Crystal record: K3MnTi7O17 (Cm)

The starting structure is that of K3Ti8O17 (Cm), with the Ti on one of its sites replaced by Mn.

VASP relaxed the atoms and the lattice in PBE+U, with PBE PAW potentials (O, K_sv, Ti_pv, Mn_pv), a 520 eV cutoff, Gaussian smearing of 0.05 eV, U = 3.9 eV on Mn d and 6×6×2 k-points along the computed cell's own vectors. r2SCAN was run once at that geometry, with no U, from the same starting spins. The spins are collinear and spin–orbit coupling is left out, so no moment has an orbital part. An atom's moment is the part within a sphere round it, so the atoms' moments needn't add up to the cell's. In a test, such moments on V to Ni lay typically 0.2 to 0.4 μB from measured ordered moments.

Computing times, on virtual CPUs of a shared server
Method | k-points | Work | Runs | Total CPU time
PBE+U (VASP) | 6×6×2 | 1 cell of 28 atoms, relaxed | 9 | 8.4 h
r2SCAN (VASP) | 6×6×2 | 1 cell of 28 atoms, fixed geometry | 1 | 2.4 h
A total includes any relaxation, mostly from another method's geometry, and further runs for band edges, spin states, other properties or references, whose cells and meshes can differ.

The PBE+U formation energy is against the pure elements, each relaxed by the same method but with no U on Mn. It includes the fitted corrections of Wang et al. (2021) that the Materials Project uses: −0.687 eV for each O and −1.668 eV for each Mn. In a test on known compounds, such values lay typically 0.05 eV per atom from measured enthalpies, and over 0.18 in one case of ten. It doesn't show whether the crystal is stable against other compounds.

The crystal is monoclinic (Cm). Its 28-atom cell in POSCAR format:
K3MnTi7O17
1.0
0 -3.8393 0
-7.9413 1.9197 0.1034
1.2792 0 -12.1597
O K Ti Mn
17 3 7 1
Direct
0.8354 0.6708 0.0682
0.1742 0.3483 0.9385
0.725 0.45 0.5729
0.2671 0.5343 0.4343
0.6431 0.2861 0.0846
0.3661 0.7322 0.9192
0.6856 0.3713 0.3229
0.3152 0.6304 0.6802
0.888 0.7759 0.5394
0.1017 0.2034 0.4778
0.003 0.0061 0.0002
0.8506 0.7011 0.2993
0.151 0.3021 0.716
0.7732 0.5463 0.8219
0.2364 0.4728 0.1769
0.9339 0.8679 0.783
0.0688 0.1376 0.2148
0.5576 0.1152 0.8234
0.4466 0.8931 0.174
0.491 0.9819 0.475
0.8446 0.6891 0.6754
0.7614 0.5228 0.1665
0.2422 0.4843 0.8356
0.8918 0.7835 0.929
0.1133 0.2266 0.0785
0.7968 0.5936 0.4222
0.1908 0.3815 0.5808
0.1587 0.3173 0.3285

Spin moments in μB, in the same order of atoms:
PBE+U: 0.00 0.00 0.00 −0.02 0.00 0.00 −0.02 0.00 0.00 0.04 −0.01 0.00 0.00 0.00 0.02 0.00 −0.03 0.00 0.00 0.00 0.00 0.01 0.00 0.00 0.02 0.02 0.02 3.83
r2SCAN: 0.00 0.00 0.00 −0.01 0.00 0.00 0.01 0.00 0.00 0.05 −0.01 0.00 0.00 0.00 0.04 0.00 0.00 0.00 0.00 0.00 0.00 0.01 0.00 0.00 0.02 0.02 0.03 3.70

Property | Method and value
Net spin moment of the 28-atom cell | PBE+U gives 4.00 μB, r2SCAN gives 4.00 μB
Formation energy | PBE+U gives −3.180 eV/atom
Volume | PBE+U gives 13.22 Å³ per atom

In PBE+U the state given has parallel spins, and a gap at the computed k-points. Its spins started with sizes of 0.6 μB on Ti and 5 μB on Mn. The crystal was relaxed from a start with parallel spins. No other order was tried, so the true one is left open. The relaxation kept the symmetry of the atoms and their starting spins. Any distortions of under 0.02 Å were then averaged out.